Relaxed structures: CaAgTeI

In CaAgTeI, a fraction x of the I atoms was replaced by Cl. Every composition used one cell of 16 atoms with 4 of these sites, and the atoms and the lattice relaxed.

CaAgTeI (C2/m), relaxed in r2SCAN+D3(BJ) (VASP):
{"group": "C2/m", "cell": {"a": 7.843, "b": 4.529, "c": 14.738, "beta": 100.22}, "sites": [["Ag", "4i", 0.1854, 0, 0.5561], ["Ca", "4i", 0.0872, 0.5, 0.7615], ["I", "4i", 0.2062, 0.5, 0.1186], ["Te", "4i", 0.1202, 0, 0.3607]]}

CaAgTeI (C2/m), relaxed in rev-vdW-DF2 (VASP):
{"group": "C2/m", "cell": {"a": 7.858, "b": 4.538, "c": 14.683, "beta": 100.28}, "sites": [["Ag", "4i", 0.1857, 0, 0.557], ["Ca", "4i", 0.0874, 0.5, 0.7621], ["I", "4i", 0.2059, 0.5, 0.1178], ["Te", "4i", 0.1199, 0, 0.3597]]}

Ca4Ag4Te4I3Cl (Cm), relaxed in rev-vdW-DF2 (VASP):
{"group": "Cm", "cell": {"a": 28.595, "b": 4.513, "c": 7.809, "beta": 95.52}, "sites": [["Ag", "2a", 0.2204, 0.5, 0.908], ["Ag", "2a", 0.2247, 0, 0.4093], ["Ag", "2a", 0.2789, 0, 0.0971], ["Ag", "2a", 0.2808, 0.5, 0.5879], ["Ca", "2a", 0.1169, 0.5, 0.2056], ["Ca", "2a", 0.1183, 0, 0.7036], ["Ca", "2a", 0.3838, 0, 0.8082], ["Ca", "2a", 0.3878, 0.5, 0.2843], ["Cl", "2a", 0.4288, 0, 0.1422], ["I", "2a", 0.0547, 0, 0.3481], ["I", "2a", 0.0569, 0.5, 0.8503], ["I", "2a", 0.4437, 0.5, 0.6537], ["Te", "2a", 0.1788, 0, 0.0622], ["Te", "2a", 0.1801, 0.5, 0.5576], ["Te", "2a", 0.3204, 0.5, 0.9408], ["Te", "2a", 0.3249, 0, 0.4412]]}

Ca2Ag2Te2ICl (C2/m), relaxed in rev-vdW-DF2 (VASP):
{"group": "C2/m", "cell": {"a": 27.843, "b": 4.496, "c": 7.745, "beta": 98.07}, "sites": [["Ag", "4i", 0.2196, 0, 0.3965], ["Ag", "4i", 0.222, 0.5, 0.9071], ["Ca", "4i", 0.1092, 0.5, 0.1881], ["Ca", "4i", 0.1116, 0, 0.6682], ["Cl", "4i", 0.0675, 0, 0.3248], ["I", "4i", 0.0477, 0.5, 0.8086], ["Te", "4i", 0.174, 0, 0.0415], ["Te", "4i", 0.1773, 0.5, 0.5478]]}

Ca4Ag4Te4ICl3 (Cm), relaxed in rev-vdW-DF2 (VASP):
{"group": "Cm", "cell": {"a": 26.396, "b": 4.472, "c": 7.753, "beta": 95.62}, "sites": [["Ag", "2a", 0.2211, 0.5, 0.9122], ["Ag", "2a", 0.2211, 0, 0.4019], ["Ag", "2a", 0.2808, 0, 0.093], ["Ag", "2a", 0.283, 0.5, 0.5941], ["Ca", "2a", 0.1032, 0.5, 0.2153], ["Ca", "2a", 0.1069, 0, 0.6891], ["Ca", "2a", 0.3978, 0.5, 0.2978], ["Ca", "2a", 0.4013, 0, 0.801], ["Cl", "2a", 0.0564, 0, 0.3547], ["Cl", "2a", 0.4403, 0.5, 0.638], ["Cl", "2a", 0.4431, 0, 0.1572], ["I", "2a", 0.0411, 0.5, 0.8453], ["Te", "2a", 0.1709, 0, 0.0562], ["Te", "2a", 0.1747, 0.5, 0.5593], ["Te", "2a", 0.3288, 0, 0.4429], ["Te", "2a", 0.3296, 0.5, 0.9421]]}

CaAgTeCl (C2/m), relaxed in r2SCAN+D3(BJ) (VASP):
{"group": "C2/m", "cell": {"a": 7.86, "b": 4.538, "c": 12.015, "beta": 102.59}, "sites": [["Ag", "4i", 0.1898, 0, 0.5692], ["Ca", "4i", 0.1089, 0.5, 0.8265], ["Cl", "4i", 0.195, 0.5, 0.0853], ["Te", "4i", 0.1092, 0, 0.3278]]}

CaAgTeCl (C2/m), relaxed in rev-vdW-DF2 (VASP):
{"group": "C2/m", "cell": {"a": 7.876, "b": 4.548, "c": 12.024, "beta": 102.61}, "sites": [["Ag", "4i", 0.19, 0, 0.5698], ["Ca", "4i", 0.1088, 0.5, 0.8264], ["Cl", "4i", 0.1952, 0.5, 0.0856], ["Te", "4i", 0.1091, 0, 0.3273]]}
